Relaxed structures: LuTaO4

In LuTaO4, every Lu atom was replaced by Al, Sc, Y or La. Each began in the structure of LuTaO4, and the atoms and the lattice relaxed within its symmetry.

ScTaO4 (P-4m2), held on the lattice of LuTaO4, relaxed in PBEsol (VASP):
{"group": "P-4m2", "cell": {"a": 3.528, "c": 5.226}, "sites": [["O", "2g", 0, 0.5, 0.2945], ["O", "2g", 0, 0.5, 0.8262], ["Sc", "1c", 0.5, 0.5, 0.5], ["Ta", "1a", 0, 0, 0]]}
